Relaxed structures: InAl2Sb3

A uniaxial stress strained InAl2Sb3 along [1-100]. Positive strain is tensile. Indices refer to the conventional cell of the ordered crystal (P3m1). On the cubic axes of the simpler crystal in which Al and In aren't told apart, [1-100] is of the type <211>. The atoms and the rest of the lattice relaxed, so that the only stress is the imposed one.

InAl2Sb3 (P3m1), +0.5% uniaxial strain along [1-100], relaxed in PBE (VASP):
{"group": "Cm", "cell": {"a": 7.831, "b": 4.491, "c": 11.013, "beta": 90.11}, "sites": [["Al", "2a", 0.0002, 0, 0.9953], ["Al", "2a", 0.1669, 0.5, 0.6724], ["In", "2a", 0.3337, 0, 0.332], ["Sb", "2a", 0.1664, 0.5, 0.4284], ["Sb", "2a", 0.3331, 0, 0.0722], ["Sb", "2a", 0.4998, 0.5, 0.7498]]}

InAl2Sb3 (P3m1), +1% uniaxial strain along [1-100], relaxed in PBE (VASP):
{"group": "Cm", "cell": {"a": 7.87, "b": 4.485, "c": 11.003, "beta": 90.22}, "sites": [["Al", "2a", 0.0003, 0, 0.9954], ["Al", "2a", 0.1671, 0.5, 0.6725], ["In", "2a", 0.334, 0, 0.3321], ["Sb", "2a", 0.1662, 0.5, 0.4283], ["Sb", "2a", 0.3328, 0, 0.072], ["Sb", "2a", 0.4996, 0.5, 0.7497]]}

InAl2Sb3 (P3m1), +1.5% uniaxial strain along [1-100], relaxed in PBE (VASP):
{"group": "Cm", "cell": {"a": 7.909, "b": 4.478, "c": 10.993, "beta": 90.33}, "sites": [["Al", "2a", 0.0004, 0, 0.9956], ["Al", "2a", 0.1673, 0.5, 0.6726], ["In", "2a", 0.3344, 0, 0.3323], ["Sb", "2a", 0.1659, 0.5, 0.4281], ["Sb", "2a", 0.3325, 0, 0.0719], ["Sb", "2a", 0.4994, 0.5, 0.7495]]}

InAl2Sb3 (P3m1), +1.5% uniaxial strain along [1-100], other dimensions held, relaxed in PBE (VASP):
{"group": "Cm", "cell": {"a": 7.909, "b": 4.499, "c": 11.023, "beta": 90.0}, "sites": [["Al", "2a", 0.0003, 0, 0.0045], ["Al", "2a", 0.1673, 0.5, 0.3276], ["In", "2a", 0.3344, 0, 0.6676], ["Sb", "2a", 0.1661, 0.5, 0.5719], ["Sb", "2a", 0.3325, 0, 0.928], ["Sb", "2a", 0.4995, 0.5, 0.2504]]}
